ZnAlGaSe4 (Imma)

ZnAlGaSe4 was derived from ZnGa2O4 (Fd-3m) by replacing O by Se, then replacing 50% of the Ga by Al in an ordered pattern.

VASP relaxed the cell in PBEsol, with PBE PAW potentials (Al, Zn, Ga_d, Se), a 450 eV cutoff, Gaussian smearing of 0.02 eV. That geometry also served for G0W0@HSE06 (VASP). A copy was also relaxed with the machine-learned potential MACE-MPA-0+D3(BJ).

Computing times, on virtual CPUs of a shared Intel Xeon server
Method | k-points | One run
PBEsol (VASP) | 4×4×4 | not given
r2SCAN (GPAW) | 4×4×4 | 5.5 min on 6 CPUs
B3PW91 (VASP) | 2×2×2 | not given
HSE06 (VASP) | 2×2×2 | not given
G0W0@HSE06 (VASP) | 2×2×2 | not given
evGW0@PBEsol (VASP) | 2×2×2 | not given
MACE-MPA-0+D3(BJ) | n/a | under 1 s on 1 CPU
One run is the wall time to compute the 14-atom cell from scratch, at fixed geometry with those k-points, plus any analysis of its bands, orbitals and charges, which differs between methods. Semilocal runs correct the energies, forces and stresses of B3PW91 (VASP) and HSE06 (VASP) for a coarse k-mesh, and a single run's time leaves them out.

The G0W0@HSE06 k-mesh misses a band edge, which was reached by a step of 0.17 eV along the PBEsol bands.

Orthorhombic, Imma (No. 74), with a = 7.490 Å, b = 7.496 Å, c = 10.624 Å
Se 8i (0.234, 1/4, 0.0107), 8h (0, 0.018, 0.2436)
Zn 4e (0, 1/4, 0.6241)
Al 4c (1/4, 1/4, 1/4)
Ga 4a (0, 0, 0)

At 0 K, PBEsol in the program GPAW finds no imaginary vibration at the zone centre.

Method | Band gap (eV) | Formation energy (eV/atom) | Volume per atom (Å³) | Bulk modulus (GPa)
PBEsol | 0.58 | −0.651 | 21.30 | 72
G0W0@HSE06 | 1.67 | n/a | n/a | n/a
MACE-MPA-0+D3(BJ) | n/a | −0.697 | 21.23 | 79

In PBEsol the gap is indirect; the valence edge is mainly Se p; the conduction edge is mainly Ga s and Se s. The self-consistent evGW0@PBEsol in the program VASP gives a band gap of 1.33 eV. GAM in the program VASP disagrees on the formation energy, giving −0.306 eV/atom. Local-orbital vdW-DF in the program SIESTA disagrees on the volume per atom, giving 24.18 Å³.